Monoclinic NiTi2Te4 from first principles

This crystal was derived from CuTi2Te4 (C2/m) by replacing Cu by Ni.

Method
r2SCAN: meta-GGA DFT, gave the structure
HSEsol+SOC: hybrid DFT, relaxed for itself
PBEsol: plane-wave DFT, relaxed for itself
PET-OMat-S: machine-learned potential, relaxed for itself

Computing times, on virtual CPUs of a shared AMD EPYC server
Method | k-points | One run
r2SCAN | 9×6×9 | 2.1 min on 1 CPU
PBEsol | 9×6×9 | 77 s on 1 CPU
r2SCAN+rVV10 | 9×6×9 | 61 s on 1 CPU
HSEsol+SOC | 7×5×7 | 3.7 min on 16 CPUs
PET-OMat-S | n/a | under 1 s on 1 CPU
One run is the wall time to compute the 7-atom cell from scratch, at fixed geometry with those k-points, plus any analysis of its bands, orbitals and charges, which differs between methods.

The properties listed below are for a state with no moment on Ni. HSEsol+SOC tends to make a metal's bands too wide and its moments too large, so a GGA is often nearer to measurement. HSEsol is HSE06's screened hybrid on PBEsol in place of PBE. The density of states is a broadened average over interpolated bands, and can be 20% or more from the value at the Fermi level itself.

Structure
The crystal is monoclinic (C2/m). Its primitive cell in POSCAR format:
NiTi2Te4
1.0
0 3.8576 0
-3.0282 0 5.9338
7.0717 -1.9288 -0.0757
Ti Ni Te
2 1 4
Direct
0.2498 0.264 0.4996
0.7502 0.736 0.5004
0 0 0
0.1136 0.4501 0.2273
0.8864 0.5499 0.7727
0.3795 0.0449 0.759
0.6205 0.9551 0.241

Properties
Formation energy (eV/atom): r2SCAN gives −0.648, PBEsol gives −0.609, PET-OMat-S gives −0.575
Volume per atom (Å³): r2SCAN gives 23.00, HSEsol+SOC gives 21.65, PBEsol gives 21.74, PET-OMat-S gives 22.96
Bulk modulus (GPa): r2SCAN gives 65, PBEsol gives 75, PET-OMat-S gives 63
Density of states at E_F (states/eV per atom): r2SCAN gives 0.53, HSEsol+SOC gives 0.28, PBEsol gives 0.57
Shear modulus (GPa): r2SCAN gives 36, PBEsol gives 42, PET-OMat-S gives 32
Debye temperature from elasticity (K): r2SCAN gives 269, PBEsol gives 285, PET-OMat-S gives 253

It has no band gap in r2SCAN, and the states at the Fermi level are mainly Ti d and Te p. It has none in HSEsol+SOC either.

Stability
At 0 K, PBEsol finds no imaginary vibration at the zone centre.